MgHg2Zn2Te5 (C2221)

MgHg2Zn2Te5 was built from MgHg2Zn2Te5 (I-4m2; itself made from MgHg4Te5 by substitution) by rearranging the Mg and Zn atoms into a pattern of space group C2221.

Structure relaxed by HSE06 in the program VASP. Also run on that structure: the hybrid M06-HF (VASP). Relaxed separately: r2SCAN (VASP) and the machine-learned potential PET-OMat-S.

Computing times, on virtual CPUs of a shared Intel Xeon server
Method | k-points | One run
HSE06 (VASP) | 2×2×2 | 7.5 min on 16 CPUs
r2SCAN (VASP) | 3×3×3 | 5.3 min on 8 CPUs
M06-HF (VASP) | 2×2×2 | 10 min on 16 CPUs
PET-OMat-S | n/a | under 1 s on 1 CPU
One run is the wall time to compute the 20-atom cell from scratch, at fixed geometry with those k-points, plus any analysis of its bands, orbitals and charges, which differs between methods. Semilocal runs correct the energies, forces and stresses of HSE06 (VASP) for a coarse k-mesh, and a single run's time leaves them out.

Spin-orbit coupling is left out of the properties listed below, though the crystal holds Hg and Te. M06-HF is a global hybrid meta-GGA of the Minnesota family, with many parameters that were fitted to molecules. M06-HF typically makes a semiconductor's gap 4.5 eV too wide. The HSE06 k-mesh is coarse, which can put its gap about 0.1 eV off.

Orthorhombic, C2221 (No. 20), with a = 6.378 Å, b = 31.855 Å, c = 6.377 Å
Zn 4b (0, 0.2499, 1/4), 4b (0, 0.1551, 3/4)
Mg 4b (0, 0.6551, 1/4)
Te 4a (0.746, 0, 0), 8c (0.241, 0.8931, 0.007), 8c (0.258, 0.2962, 0.009)
Hg 4b (0, 0.4458, 1/4), 4b (0, 0.0524, 1/4)

Mg has 4 Te at 2.79 to 2.80 Å; Zn has 4 Te at 2.67 to 2.69 Å; Hg has 4 Te at 2.82 to 2.84 Å.

At 0 K, PET-OMat-S finds no imaginary vibration in a supercell of 80 atoms.

Band gap (eV): HSE06 gives 1.16, r2SCAN gives 0.77, M06-HF gives 5.82
Formation energy (eV/atom): HSE06 gives −0.550, r2SCAN gives −0.499, PET-OMat-S gives −0.417
Volume per atom (Å³): HSE06 gives 32.39, r2SCAN gives 32.28, PET-OMat-S gives 33.38
Bulk modulus (GPa): PET-OMat-S gives 37
Harmonic-mean electron mass (m_e): r2SCAN gives 0.078
Harmonic-mean hole mass (m_e): r2SCAN gives 0.19

In HSE06 the gap is direct in this ordered cell; the valence edge is mainly Te p; the conduction edge is mainly Te s and Hg s.